Relaxed structures from a DFT study of Hf on Ge's site in Ge (Fd-3m)

They can include metastable forms and reference structures, such as a clean host or a free molecule. Learned potentials proposed many of the starting structures, and made any amorphous part.

A periodic cell (Ge53Hf), relaxed in r2SCAN:
54
Lattice="8.5147 -8.5147 0 8.5147 0 8.5147 0 -8.5147 8.5147" pbc="T T T"
Hf 8.071 -8.957 1.941
Ge 7.926 -6.326 1.991
Ge 2.187 -0.589 1.99
Ge 4.999 -3.514 2.121
Ge 3.569 -4.944 3.524
Ge 9.367 -10.691 3.571
Ge 6.342 -7.655 3.57
Ge 10.671 -6.358 4.917
Ge 7.82 -9.206 4.958
Ge 7.828 -3.493 4.968
Ge 5.023 -0.685 4.968
Ge 4.888 -6.338 5.05
Ge 2.176 -3.625 5.051
Ge 6.389 -10.638 6.348
Ge 12.1 -10.619 6.378
Ge 3.47 -7.768 6.448
Ge 9.262 -7.767 6.36
Ge 6.409 -4.931 6.378
Ge 9.259 -13.559 6.452
Ge 7.839 -12.04 7.747
Ge 4.986 -9.19 7.745
Ge 10.667 -9.204 7.782
Ge 7.825 -6.364 7.782
Ge 13.537 -6.345 7.755
Ge 4.888 -3.627 7.804
Ge 10.685 -3.495 7.755
Ge 8.107 -0.414 7.79
Ge 1.821 -6.696 8.016
Ge 14.937 -10.607 8.986
Ge 11.943 -13.601 9.146
Ge 6.414 -13.429 9.202
Ge 3.597 -10.615 9.202
Ge 9.244 -10.629 9.199
Ge 6.399 -7.787 9.199
Ge 12.105 -7.756 9.178
Ge 9.271 -4.925 9.178
Ge 10.665 -12.072 10.587
Ge 7.835 -9.194 10.605
Ge 13.506 -9.201 10.593
Ge 4.956 -6.367 10.588
Ge 10.668 -6.361 10.607
Ge 7.823 -3.524 10.589
Ge 14.907 -13.461 11.999
Ge 12.084 -10.636 11.999
Ge 9.252 -7.776 12.038
Ge 12.105 -16.321 12.058
Ge 9.225 -13.438 12.057
Ge 6.422 -10.607 12.051
Ge 13.498 -12.046 13.417
Ge 10.704 -9.194 13.421
Ge 7.835 -6.325 13.423
Ge 14.979 -16.282 14.877
Ge 12.089 -13.457 14.869
Ge 9.264 -10.569 14.875

A periodic cell (Ge53Hf, charge +2), relaxed in r2SCAN:
54
Lattice="8.5147 -8.5147 0 8.5147 0 8.5147 0 -8.5147 8.5147" pbc="T T T"
Hf 9.021 -8.008 1.384
Ge 7.546 -6.021 2.203
Ge 4.964 -3.549 2.18
Ge 2.496 -0.97 2.204
Ge 9.268 -10.678 3.504
Ge 6.348 -7.756 3.508
Ge 3.518 -4.993 3.544
Ge 7.842 -9.184 4.885
Ge 10.639 -6.394 4.893
Ge 4.902 -6.38 5.034
Ge 2.132 -3.609 5.034
Ge 7.786 -3.5 5.016
Ge 5.017 -0.729 5.018
Ge 6.41 -10.617 6.285
Ge 9.24 -7.79 6.332
Ge 12.065 -10.648 6.376
Ge 6.38 -4.963 6.376
Ge 9.231 -13.561 6.465
Ge 3.464 -7.794 6.466
Ge 7.828 -12.004 7.739
Ge 5.021 -9.201 7.739
Ge 13.439 -6.395 7.739
Ge 10.636 -3.595 7.738
Ge 10.642 -9.208 7.768
Ge 7.82 -6.388 7.767
Ge 4.94 -3.573 7.803
Ge 7.864 -0.658 7.833
Ge 1.932 -6.576 8.046
Ge 6.282 -13.361 9.062
Ge 3.667 -10.749 9.061
Ge 12.022 -13.517 9.186
Ge 14.893 -10.653 9.174
Ge 9.232 -10.62 9.196
Ge 6.406 -7.796 9.195
Ge 12.056 -7.796 9.196
Ge 9.232 -4.976 9.195
Ge 10.673 -12.021 10.598
Ge 7.824 -9.203 10.618
Ge 13.477 -9.216 10.601
Ge 5.005 -6.356 10.596
Ge 10.631 -6.398 10.625
Ge 7.811 -3.554 10.599
Ge 12.158 -16.308 12.046
Ge 14.928 -13.48 12.047
Ge 9.241 -13.391 12.046
Ge 6.417 -10.614 12.044
Ge 12.066 -10.613 12.047
Ge 9.225 -7.803 12.07
Ge 13.492 -12.052 13.419
Ge 10.653 -9.209 13.484
Ge 7.818 -6.377 13.484
Ge 12.064 -13.484 14.811
Ge 14.936 -16.313 14.913
Ge 9.237 -10.615 14.91

A periodic cell (Ge53Hf, charge -2), relaxed in r2SCAN:
54
Lattice="8.5147 -8.5147 0 8.5147 0 8.5147 0 -8.5147 8.5147" pbc="T T T"
Hf 7.959 -9.068 1.988
Ge 7.947 -6.424 1.984
Ge 2.098 -0.56 1.971
Ge 4.988 -3.527 2.139
Ge 9.37 -10.763 3.556
Ge 6.274 -7.635 3.584
Ge 3.559 -4.946 3.57
Ge 7.834 -9.183 4.915
Ge 10.662 -6.369 4.919
Ge 7.836 -3.503 4.991
Ge 5.012 -0.676 4.992
Ge 4.88 -6.332 5.107
Ge 2.166 -3.619 5.096
Ge 6.406 -10.626 6.321
Ge 12.116 -10.625 6.422
Ge 3.445 -7.825 6.448
Ge 9.253 -7.774 6.373
Ge 6.4 -4.904 6.428
Ge 9.211 -13.583 6.457
Ge 7.806 -12.049 7.759
Ge 4.978 -9.228 7.758
Ge 10.66 -9.204 7.801
Ge 7.819 -6.371 7.798
Ge 13.518 -6.347 7.762
Ge 10.681 -3.518 7.759
Ge 4.932 -3.573 7.891
Ge 1.726 -6.803 7.984
Ge 15.041 -10.529 8.982
Ge 11.902 -13.639 9.092
Ge 6.407 -13.46 9.242
Ge 3.567 -10.63 9.24
Ge 9.23 -10.644 9.213
Ge 6.38 -7.799 9.21
Ge 12.089 -7.75 9.204
Ge 9.281 -4.951 9.199
Ge 10.653 -12.106 10.586
Ge 7.818 -9.208 10.624
Ge 13.472 -9.156 10.601
Ge 4.92 -6.377 10.587
Ge 10.67 -6.363 10.634
Ge 7.854 -3.584 10.581
Ge 14.887 -13.468 11.975
Ge 12.083 -10.653 11.968
Ge 12.078 -16.347 12.053
Ge 9.195 -13.467 12.054
Ge 6.409 -10.619 12.083
Ge 9.242 -7.789 12.059
Ge 13.497 -12.046 13.404
Ge 10.685 -9.253 13.413
Ge 7.784 -6.341 13.416
Ge 14.986 -16.286 14.924
Ge 12.088 -13.457 14.864
Ge 9.252 -10.561 14.927
Ge 8.302 -8.724 16.314

A periodic cell (Ge53Hf, charge -2, atomic moments summing to 1.1 μB), relaxed in r2SCAN:
54
Lattice="8.5147 -8.5147 0 8.5147 0 8.5147 0 -8.5147 8.5147" pbc="T T T"
Ge 7.978 -6.372 1.903
Hf 7.987 -9.026 1.979
Ge 2.127 -0.571 1.965
Ge 4.988 -3.529 2.134
Ge 3.568 -4.969 3.548
Ge 9.369 -10.682 3.606
Ge 6.36 -7.647 3.563
Ge 10.662 -6.361 4.921
Ge 7.863 -9.196 4.988
Ge 7.826 -3.517 4.988
Ge 5.003 -0.687 4.995
Ge 4.893 -6.387 5.052
Ge 2.152 -3.643 5.057
Ge 6.399 -10.617 6.339
Ge 12.087 -10.646 6.403
Ge 9.264 -7.761 6.386
Ge 6.385 -4.946 6.4
Ge 9.24 -13.584 6.48
Ge 3.435 -7.786 6.473
Ge 7.81 -12.043 7.747
Ge 4.966 -9.214 7.755
Ge 10.662 -9.205 7.8
Ge 7.819 -6.367 7.805
Ge 13.531 -6.342 7.755
Ge 10.678 -3.5 7.758
Ge 4.9 -3.618 7.853
Ge 1.716 -6.782 8.065
Ge 14.955 -10.585 8.989
Ge 11.904 -13.635 9.125
Ge 6.412 -13.438 9.223
Ge 3.576 -10.625 9.237
Ge 9.233 -10.647 9.214
Ge 6.376 -7.797 9.217
Ge 12.101 -7.756 9.189
Ge 9.266 -4.926 9.2
Ge 10.656 -12.1 10.606
Ge 7.822 -9.207 10.627
Ge 13.492 -9.197 10.562
Ge 4.927 -6.369 10.607
Ge 10.661 -6.369 10.616
Ge 7.84 -3.522 10.58
Ge 14.912 -13.453 11.985
Ge 12.088 -10.634 11.981
Ge 12.077 -16.35 12.062
Ge 9.185 -13.472 12.051
Ge 6.406 -10.623 12.079
Ge 9.245 -7.786 12.062
Ge 13.505 -12.036 13.413
Ge 10.697 -9.233 13.432
Ge 7.804 -6.329 13.433
Ge 14.984 -16.298 14.904
Ge 12.087 -13.452 14.863
Ge 9.236 -10.566 14.904
Ge 8.194 -8.837 16.34

A periodic cell (Ge53Hf, charge -4), relaxed in r2SCAN:
54
Lattice="8.5147 -8.5147 0 8.5147 0 8.5147 0 -8.5147 8.5147" pbc="T T T"
Ge 7.882 -6.608 1.846
Ge 1.909 -0.643 1.856
Ge 5.052 -3.465 2.194
Ge 9.345 -10.617 3.551
Ge 6.417 -7.68 3.551
Ge 3.614 -4.904 3.62
Ge 7.82 -9.208 4.898
Ge 10.617 -6.415 4.864
Ge 5.042 -6.316 5.04
Ge 2.204 -3.47 5.035
Ge 7.947 -3.497 5.07
Ge 5.028 -0.554 5.079
Ge 9.284 -13.457 6.377
Ge 6.4 -10.624 6.352
Ge 9.225 -7.802 6.381
Ge 3.559 -7.749 6.381
Ge 12.165 -10.607 6.487
Ge 6.413 -4.866 6.494
Ge 6.981 -1.524 6.877
Ge 7.803 -12.059 7.78
Ge 4.96 -9.227 7.782
Ge 10.646 -9.21 7.816
Ge 1.888 -6.613 7.804
Ge 7.812 -6.387 7.818
Ge 13.423 -6.253 7.856
Ge 10.771 -3.616 7.853
Ge 5.093 -3.415 8.054
Ge 11.98 -13.563 9.052
Ge 9.229 -10.653 9.25
Ge 6.409 -13.442 9.303
Ge 3.582 -10.631 9.302
Ge 6.369 -7.803 9.252
Ge 12.057 -7.773 9.269
Ge 9.254 -4.98 9.271
Ge 15.313 -10.239 9.494
Ge 10.621 -12.178 10.605
Ge 4.846 -6.408 10.606
Ge 7.804 -9.225 10.672
Ge 13.489 -9.166 10.71
Ge 10.674 -6.358 10.726
Ge 7.862 -3.551 10.711
Ge 11.955 -16.437 11.987
Ge 9.108 -13.594 11.983
Ge 14.85 -13.5 11.999
Ge 12.044 -10.691 11.997
Ge 9.228 -7.801 12.123
Ge 6.437 -10.586 12.221
Ge 13.472 -12.071 13.449
Ge 10.71 -9.244 13.469
Ge 7.792 -6.311 13.467
Ge 12.031 -13.518 14.857
Ge 9.433 -10.531 15.131
Ge 15.045 -16.091 15.151
Hf 8.542 -8.494 16.956

A periodic cell (Ge53Hf, charge -3, atomic moments summing to 0.5 μB), relaxed in r2SCAN:
54
Lattice="8.5147 -8.5147 0 8.5147 0 8.5147 0 -8.5147 8.5147" pbc="T T T"
Ge 7.871 -6.566 1.907
Ge 1.941 -0.655 1.906
Ge 5.038 -3.476 2.194
Ge 9.339 -10.637 3.573
Ge 6.399 -7.684 3.576
Ge 3.597 -4.919 3.598
Ge 7.819 -9.211 4.907
Ge 10.622 -6.407 4.895
Ge 5.024 -6.305 5.032
Ge 2.206 -3.494 5.029
Ge 7.916 -3.534 5.025
Ge 4.974 -0.593 5.023
Ge 9.271 -13.463 6.38
Ge 6.402 -10.624 6.352
Ge 3.564 -7.758 6.377
Ge 9.222 -7.807 6.38
Ge 12.139 -10.624 6.477
Ge 6.403 -4.886 6.484
Ge 6.906 -1.602 7.089
Ge 7.809 -12.051 7.776
Ge 4.97 -9.223 7.776
Ge 10.642 -9.214 7.807
Ge 1.927 -6.587 7.815
Ge 7.812 -6.39 7.808
Ge 13.465 -6.29 7.836
Ge 10.734 -3.572 7.833
Ge 5.09 -3.417 8.025
Hf 8.592 -16.949 8.535
Ge 11.999 -13.549 9.079
Ge 9.226 -10.646 9.241
Ge 6.379 -7.806 9.239
Ge 12.067 -7.782 9.238
Ge 9.246 -4.97 9.24
Ge 6.412 -13.435 9.279
Ge 3.587 -10.626 9.277
Ge 15.432 -10.118 9.67
Ge 10.628 -12.15 10.597
Ge 4.878 -6.406 10.598
Ge 7.809 -9.219 10.661
Ge 13.469 -9.151 10.73
Ge 10.677 -6.356 10.681
Ge 7.873 -3.57 10.727
Ge 11.96 -16.396 11.981
Ge 9.151 -13.578 11.985
Ge 14.849 -13.501 12.012
Ge 12.047 -10.694 12.011
Ge 9.238 -7.792 12.083
Ge 6.438 -10.586 12.195
Ge 13.48 -12.067 13.458
Ge 10.704 -9.224 13.451
Ge 7.808 -6.326 13.452
Ge 12.045 -13.501 14.865
Ge 14.98 -16.187 15.021
Ge 9.355 -10.562 15.025

A periodic cell (Ge53Hf, charge -1, atomic moments summing to 0.6 μB), relaxed in r2SCAN:
54
Lattice="8.5147 -8.5147 0 8.5147 0 8.5147 0 -8.5147 8.5147" pbc="T T T"
Hf 8.025 -9.003 1.973
Ge 7.93 -6.37 1.983
Ge 2.149 -0.581 1.972
Ge 5.003 -3.512 2.116
Ge 3.573 -4.938 3.532
Ge 9.377 -10.722 3.561
Ge 6.308 -7.641 3.573
Ge 7.831 -9.191 4.931
Ge 10.675 -6.357 4.897
Ge 7.843 -3.486 4.972
Ge 5.032 -0.672 4.972
Ge 4.895 -6.322 5.069
Ge 2.185 -3.614 5.063
Ge 6.403 -10.63 6.325
Ge 9.267 -7.762 6.35
Ge 9.25 -13.565 6.435
Ge 12.123 -10.616 6.393
Ge 3.465 -7.783 6.428
Ge 6.412 -4.904 6.397
Ge 7.832 -12.046 7.739
Ge 4.982 -9.204 7.735
Ge 13.545 -6.338 7.742
Ge 10.693 -3.493 7.74
Ge 10.673 -9.194 7.778
Ge 7.832 -6.359 7.778
Ge 4.925 -3.584 7.851
Ge 1.776 -6.748 7.974
Ge 15.013 -10.54 8.967
Ge 11.926 -13.619 9.095
Ge 6.419 -13.438 9.215
Ge 3.588 -10.615 9.213
Ge 9.247 -10.632 9.189
Ge 6.395 -7.788 9.187
Ge 12.114 -7.746 9.175
Ge 9.284 -4.922 9.174
Ge 10.664 -12.092 10.569
Ge 7.839 -9.191 10.597
Ge 13.501 -9.175 10.584
Ge 4.938 -6.368 10.569
Ge 10.68 -6.354 10.599
Ge 7.845 -3.539 10.573
Ge 12.101 -16.334 12.04
Ge 14.903 -13.459 11.963
Ge 9.212 -13.446 12.041
Ge 12.089 -10.641 11.962
Ge 9.258 -7.772 12.033
Ge 6.428 -10.603 12.052
Ge 13.506 -12.041 13.392
Ge 10.707 -9.217 13.399
Ge 7.816 -6.32 13.401
Ge 15.006 -16.278 14.888
Ge 12.097 -13.452 14.851
Ge 9.267 -10.544 14.89
Ge 8.248 -8.786 16.307

A periodic cell (Ge53Hf, charge -1, atomic moments summing to 0.6 μB), relaxed in r2SCAN:
54
Lattice="8.5147 -8.5147 0 8.5147 0 8.5147 0 -8.5147 8.5147" pbc="T T T"
Ge 7.813 -6.512 2
Ge 2.01 -0.718 1.993
Ge 4.925 -3.603 2.137
Ge 9.257 -10.683 3.55
Ge 6.366 -7.786 3.551
Ge 3.511 -5.021 3.571
Ge 7.79 -9.257 4.917
Ge 4.894 -6.448 5.008
Ge 10.633 -6.418 4.963
Ge 2.086 -3.635 5.007
Ge 7.738 -3.506 5.071
Ge 5.033 -0.793 5.075
Ge 9.188 -13.618 6.421
Ge 6.368 -10.671 6.356
Ge 12.038 -10.719 6.415
Ge 3.421 -7.857 6.418
Ge 9.195 -7.851 6.373
Ge 6.325 -5.01 6.416
Ge 7.767 -12.127 7.758
Ge 4.909 -9.278 7.76
Ge 10.627 -9.258 7.798
Ge 7.784 -6.423 7.8
Ge 13.483 -6.412 7.758
Ge 10.629 -3.571 7.754
Ge 1.611 -6.915 7.861
Ge 5.015 -3.516 7.873
Ge 8.142 -0.393 7.921
Ge 11.957 -13.599 8.976
Ge 15.057 -10.504 9.111
Ge 6.361 -13.517 9.237
Ge 3.52 -10.692 9.234
Ge 9.176 -10.695 9.192
Ge 6.343 -7.871 9.195
Ge 12.068 -7.828 9.205
Ge 9.216 -4.982 9.206
Hf 10.462 -15.102 10.534
Ge 10.628 -12.073 10.586
Ge 7.78 -9.264 10.618
Ge 13.534 -9.237 10.589
Ge 4.965 -6.426 10.598
Ge 10.624 -6.423 10.614
Ge 7.807 -3.516 10.587
Ge 14.892 -13.481 11.976
Ge 12.081 -10.667 11.975
Ge 9.202 -7.843 12.046
Ge 12.16 -16.475 12.106
Ge 9.099 -13.394 12.101
Ge 6.364 -10.684 12.054
Ge 13.477 -12.084 13.409
Ge 10.65 -9.295 13.41
Ge 7.754 -6.394 13.411
Ge 14.976 -16.347 14.935
Ge 12.068 -13.495 14.861
Ge 9.212 -10.59 14.934

A periodic cell (Ge127Hf), relaxed in r2SCAN:
128
Lattice="11.353 -11.353 0 11.353 0 11.353 0 -11.353 11.353" pbc="T T T"
Hf 10.874 -11.832 1.944
Ge 10.754 -9.211 2.007
Ge 2.141 -0.599 2.004
Ge 7.811 -6.381 2.136
Ge 4.971 -3.541 2.135
Ge 6.37 -7.795 3.541
Ge 3.557 -4.982 3.541
Ge 12.161 -13.547 3.604
Ge 9.159 -10.54 3.604
Ge 13.481 -9.226 4.945
Ge 10.627 -12.077 4.998
Ge 4.957 -6.395 4.985
Ge 10.644 -6.372 4.973
Ge 7.807 -3.546 4.977
Ge 4.981 -0.708 4.972
Ge 7.727 -9.173 5.051
Ge 2.179 -3.624 5.05
Ge 12.044 -16.356 6.423
Ge 9.201 -13.503 6.397
Ge 14.918 -13.469 6.408
Ge 6.349 -10.66 6.422
Ge 12.072 -10.634 6.386
Ge 3.538 -7.814 6.406
Ge 9.235 -7.788 6.409
Ge 6.385 -4.968 6.394
Ge 10.642 -14.905 7.809
Ge 7.799 -12.063 7.809
Ge 13.476 -12.064 7.812
Ge 4.928 -9.245 7.839
Ge 10.641 -9.231 7.812
Ge 16.324 -9.217 7.801
Ge 2.107 -6.424 7.84
Ge 7.786 -6.393 7.823
Ge 13.488 -6.382 7.8
Ge 4.959 -3.567 7.823
Ge 10.648 -3.522 7.818
Ge 7.831 -0.705 7.818
Ge 9.222 -16.327 9.229
Ge 14.888 -16.342 9.238
Ge 6.379 -13.484 9.229
Ge 12.059 -13.486 9.232
Ge 17.735 -13.472 9.218
Ge 9.218 -10.646 9.232
Ge 14.904 -10.636 9.225
Ge 6.363 -7.817 9.237
Ge 12.068 -7.802 9.224
Ge 9.233 -4.971 9.219
Ge 12.117 -19.236 9.3
Ge 3.471 -10.588 9.298
Ge 10.661 -17.751 10.617
Ge 7.799 -14.907 10.639
Ge 13.474 -14.911 10.647
Ge 10.64 -12.065 10.644
Ge 16.317 -12.062 10.644
Ge 4.954 -12.044 10.615
Ge 7.792 -9.231 10.647
Ge 13.481 -9.223 10.642
Ge 19.185 -9.218 10.635
Ge 10.643 -6.389 10.644
Ge 16.327 -6.379 10.637
Ge 7.739 -3.612 10.617
Ge 13.488 -3.523 10.635
Ge 4.913 -6.439 10.667
Ge 10.884 -0.472 10.658
Ge 1.84 -9.515 10.865
Ge 20.566 -13.493 11.927
Ge 14.789 -19.269 11.996
Ge 9.234 -19.141 12.068
Ge 17.697 -16.361 12.075
Ge 6.385 -16.32 12.074
Ge 12.054 -16.333 12.07
Ge 3.564 -13.472 12.067
Ge 9.218 -13.487 12.064
Ge 14.896 -13.484 12.062
Ge 6.371 -10.652 12.07
Ge 12.061 -10.644 12.066
Ge 17.749 -10.632 12.051
Ge 9.22 -7.81 12.061
Ge 14.906 -7.799 12.058
Ge 12.073 -4.957 12.051
Ge 13.488 -17.767 13.457
Ge 10.64 -14.902 13.476
Ge 16.305 -14.911 13.476
Ge 7.802 -12.065 13.477
Ge 13.481 -12.064 13.478
Ge 19.137 -12.075 13.486
Ge 4.938 -9.217 13.457
Ge 10.641 -9.224 13.478
Ge 16.317 -9.229 13.475
Ge 7.792 -6.4 13.475
Ge 13.476 -6.388 13.475
Ge 10.629 -3.569 13.485
Ge 14.908 -22.016 14.9
Ge 12.044 -19.151 14.901
Ge 17.724 -19.177 14.894
Ge 9.223 -16.312 14.912
Ge 14.883 -16.334 14.894
Ge 20.556 -16.332 14.904
Ge 6.393 -13.483 14.912
Ge 12.058 -13.483 14.9
Ge 17.727 -13.501 14.905
Ge 9.222 -10.647 14.9
Ge 14.898 -10.642 14.901
Ge 12.063 -7.808 14.901
Ge 16.316 -17.742 16.305
Ge 13.478 -14.903 16.313
Ge 19.146 -14.912 16.318
Ge 10.648 -12.057 16.315
Ge 16.319 -12.06 16.31
Ge 7.802 -9.227 16.314
Ge 13.478 -9.227 16.323
Ge 10.644 -6.386 16.31
Ge 14.897 -19.161 17.732
Ge 20.577 -19.16 17.73
Ge 17.727 -16.331 17.741
Ge 9.23 -13.476 17.741
Ge 14.899 -13.481 17.729
Ge 17.75 -21.997 17.756
Ge 12.061 -16.308 17.756
Ge 12.061 -10.645 17.751
Ge 19.161 -17.738 19.146
Ge 16.32 -14.897 19.146
Ge 13.516 -12.046 19.155
Ge 10.659 -9.19 19.155
Ge 20.619 -21.989 20.579
Ge 17.748 -19.157 20.58
Ge 14.902 -16.312 20.579
Ge 12.072 -13.441 20.578

A periodic cell (Ge127Hf, charge -2), relaxed in r2SCAN:
128
Lattice="11.353 -11.353 0 11.353 0 11.353 0 -11.353 11.353" pbc="T T T"
Hf 10.769 -11.932 1.983
Ge 10.769 -9.298 2.002
Ge 2.06 -0.561 1.982
Ge 7.812 -6.384 2.128
Ge 4.962 -3.541 2.126
Ge 12.171 -13.603 3.567
Ge 9.096 -10.521 3.588
Ge 6.372 -7.788 3.554
Ge 3.557 -4.977 3.553
Ge 10.638 -12.054 4.941
Ge 13.476 -9.228 4.923
Ge 4.955 -6.391 4.996
Ge 10.65 -6.379 4.961
Ge 7.809 -3.541 4.985
Ge 4.971 -0.7 4.96
Ge 7.729 -9.165 5.065
Ge 2.176 -3.61 5.054
Ge 12.049 -16.357 6.427
Ge 9.224 -13.48 6.37
Ge 14.927 -13.468 6.417
Ge 6.344 -10.657 6.43
Ge 12.066 -10.635 6.367
Ge 3.535 -7.815 6.42
Ge 9.234 -7.772 6.42
Ge 6.386 -4.962 6.408
Ge 10.637 -14.901 7.804
Ge 7.803 -12.068 7.804
Ge 13.472 -12.056 7.806
Ge 10.645 -9.231 7.806
Ge 16.327 -9.217 7.791
Ge 7.797 -6.375 7.844
Ge 13.488 -6.38 7.791
Ge 4.971 -3.552 7.841
Ge 10.671 -3.51 7.839
Ge 7.846 -0.682 7.84
Ge 4.921 -9.25 7.861
Ge 2.1 -6.429 7.861
Ge 9.22 -16.331 9.225
Ge 6.375 -13.487 9.226
Ge 12.059 -13.484 9.23
Ge 17.756 -13.464 9.235
Ge 9.217 -10.644 9.23
Ge 14.903 -10.634 9.22
Ge 12.069 -7.804 9.219
Ge 9.239 -4.947 9.238
Ge 12.083 -19.252 9.291
Ge 14.897 -16.342 9.25
Ge 3.455 -10.627 9.284
Ge 6.36 -7.804 9.251
Ge 10.642 -17.764 10.626
Ge 7.79 -14.916 10.635
Ge 4.939 -12.066 10.624
Ge 10.639 -12.063 10.646
Ge 16.326 -12.049 10.645
Ge 13.488 -9.216 10.64
Ge 19.189 -9.215 10.626
Ge 10.655 -6.382 10.643
Ge 16.326 -6.381 10.63
Ge 13.49 -3.521 10.623
Ge 13.472 -14.91 10.652
Ge 7.791 -9.232 10.652
Ge 4.905 -6.445 10.7
Ge 7.793 -3.557 10.656
Ge 1.755 -9.609 10.811
Ge 20.666 -13.42 11.868
Ge 14.745 -19.309 11.963
Ge 9.242 -19.171 12.098
Ge 6.377 -16.327 12.079
Ge 12.05 -16.343 12.069
Ge 17.715 -16.342 12.063
Ge 3.528 -13.463 12.095
Ge 9.211 -13.493 12.062
Ge 14.902 -13.478 12.062
Ge 6.358 -10.655 12.067
Ge 12.064 -10.638 12.065
Ge 17.75 -10.611 12.055
Ge 9.224 -7.803 12.061
Ge 14.911 -7.798 12.071
Ge 12.096 -4.964 12.05
Ge 13.485 -17.787 13.45
Ge 4.917 -9.217 13.447
Ge 10.639 -14.905 13.477
Ge 16.314 -14.909 13.478
Ge 7.796 -12.066 13.476
Ge 13.483 -12.058 13.482
Ge 19.111 -12.037 13.471
Ge 10.643 -9.22 13.483
Ge 16.324 -9.22 13.475
Ge 7.793 -6.392 13.479
Ge 13.487 -6.385 13.474
Ge 10.66 -3.616 13.461
Ge 14.885 -22.032 14.873
Ge 12.021 -19.173 14.876
Ge 17.716 -19.18 14.872
Ge 9.218 -16.314 14.915
Ge 14.878 -16.341 14.872
Ge 20.574 -16.326 14.89
Ge 6.387 -13.487 14.913
Ge 12.056 -13.482 14.902
Ge 17.737 -13.48 14.887
Ge 9.22 -10.649 14.901
Ge 14.905 -10.636 14.906
Ge 12.068 -7.8 14.905
Ge 16.314 -17.743 16.291
Ge 13.481 -14.914 16.303
Ge 19.158 -14.9 16.299
Ge 10.647 -12.056 16.324
Ge 16.325 -12.067 16.309
Ge 7.79 -9.225 16.302
Ge 13.473 -9.23 16.331
Ge 10.637 -6.381 16.31
Ge 14.892 -19.166 17.719
Ge 20.57 -19.16 17.715
Ge 12.052 -16.306 17.75
Ge 17.734 -16.325 17.72
Ge 14.899 -13.489 17.714
Ge 17.754 -22.006 17.751
Ge 9.232 -13.474 17.76
Ge 12.058 -10.647 17.768
Ge 19.156 -17.739 19.134
Ge 16.32 -14.904 19.133
Ge 13.506 -12.088 19.147
Ge 10.621 -9.197 19.148
Ge 20.655 -22 20.624
Ge 17.749 -19.158 20.579
Ge 14.901 -16.312 20.578
Ge 12.054 -13.407 20.625
Ge 11.138 -11.566 22.012
